Relaxed structures: Si2CGe

Films of Si2CGe with (110) faces were cut to different thicknesses. Each has the bulk's composition, and bare surfaces. Indices refer to the conventional cell of the ordered crystal (Pmc21). The in-plane lattice was held at the bulk's, and all atoms relaxed.

The (110) surface of Si2CGe (Pmc21), 6.0 Å film, relaxed in PBE:
16
Lattice="5.7529 0 0 0 7.0516 0 0 0 17.3393" pbc="T T F"
Si 3.118 5.839 6.252
C 0.768 1.832 7.103
Ge 0.883 5.468 7.089
Si 2.544 1.825 7.236
Si 5.438 0.393 7.384
C 3.566 0.274 7.458
Ge 3.64 3.926 7.703
Si 0.177 3.335 8.011
Si 3.053 0.051 9.328
Ge 0.764 6.511 9.637
C 0.69 3.112 9.882
Si 2.562 2.993 9.956
Si 5.421 1.56 10.103
C 3.644 1.554 10.237
Ge 3.76 4.97 10.25
Si 0.242 4.598 11.087

The (110) surface of Si2CGe (Pmc21), 9.0 Å film, relaxed in PBE:
24
Lattice="5.7529 0 0 0 7.0516 0 0 0 20.3512" pbc="T T F"
Si 3.147 5.979 6.367
C 0.751 1.911 7.125
Si 2.539 1.9 7.115
Ge 0.89 5.56 7.1
Si 5.438 0.47 7.365
C 3.58 0.416 7.61
Ge 3.602 3.927 7.619
Si 0.156 3.435 7.989
Si 3.099 0.254 9.463
Ge 0.767 6.807 9.587
C 0.711 3.3 9.846
Si 2.645 3.287 9.793
C 3.588 1.779 10.505
Si 5.522 1.792 10.558
Ge 3.644 5.323 10.764
Si 0.223 4.824 10.888
Si 3.032 1.644 12.363
Ge 0.725 1.152 12.732
C 0.704 4.663 12.741
Si 2.562 4.609 12.986
C 3.627 3.168 13.226
Si 5.416 3.179 13.236
Ge 3.766 6.57 13.251
Si 0.271 6.151 13.984

The (110) surface of Si2CGe (Pmc21), 12.0 Å film, relaxed in PBE:
32
Lattice="5.7529 0 0 0 7.0516 0 0 0 23.363" pbc="T T F"
Si 3.123 6.149 6.414
C 0.734 2.014 7.158
Si 2.532 1.999 7.178
Ge 0.876 5.671 7.172
Si 5.421 0.585 7.387
Ge 3.621 4.018 7.499
C 3.578 0.526 7.721
Si 0.142 3.531 8.019
Si 3.104 0.317 9.566
Ge 0.786 6.834 9.602
Si 2.648 3.305 9.706
C 0.711 3.371 9.879
Si 5.546 1.82 10.515
C 3.613 1.874 10.575
Ge 3.617 5.283 10.681
Si 0.218 4.9 10.928
Si 3.094 1.872 12.435
Ge 0.74 1.488 12.682
C 0.737 4.897 12.788
Si 2.67 4.952 12.848
C 3.588 3.401 13.484
Si 5.525 3.466 13.657
Si 0.228 6.455 13.797
Ge 3.662 6.99 13.761
Si 3.019 3.24 15.344
C 0.702 6.245 15.642
Ge 0.744 2.754 15.864
Si 2.544 6.186 15.976
Ge 3.752 1.1 16.191
C 3.61 4.757 16.205
Si 5.409 4.772 16.185
Si 0.246 0.623 16.949

The (110) surface of Si2CGe (Pmc21), 15.1 Å film, relaxed in PBE:
40
Lattice="5.7529 0 0 0 7.0516 0 0 0 26.3748" pbc="T T F"
Si 3.098 6.285 6.443
C 0.719 2.114 7.178
Ge 0.867 5.758 7.224
Si 2.524 2.124 7.315
Si 5.415 0.688 7.389
Ge 3.651 4.135 7.415
C 3.583 0.628 7.767
Si 0.129 3.614 8.064
Si 3.114 0.35 9.605
Ge 0.79 6.88 9.621
Si 2.629 3.263 9.683
C 0.703 3.425 9.924
Si 5.547 1.855 10.526
Ge 3.612 5.256 10.593
C 3.617 1.896 10.651
Si 0.211 4.96 10.962
Si 3.096 1.922 12.519
Ge 0.748 1.515 12.671
C 0.733 4.972 12.835
Si 2.675 4.983 12.764
C 3.609 3.493 13.54
Si 5.551 3.481 13.611
Ge 3.624 6.949 13.704
Si 0.22 6.543 13.856
Si 3.087 3.505 15.413
C 0.741 6.568 15.724
Ge 0.736 3.208 15.782
Si 2.67 6.61 15.849
C 3.58 5.039 16.451
Si 5.505 5.202 16.692
Si 0.238 1.062 16.77
Ge 3.667 1.585 16.754
Si 3.005 4.851 18.311
C 0.707 0.785 18.607
Si 2.539 0.724 18.986
Ge 0.775 4.329 18.96
Si 5.4 6.34 19.06
Ge 3.743 2.707 19.151
C 3.595 6.35 19.197
Si 0.222 2.179 19.931
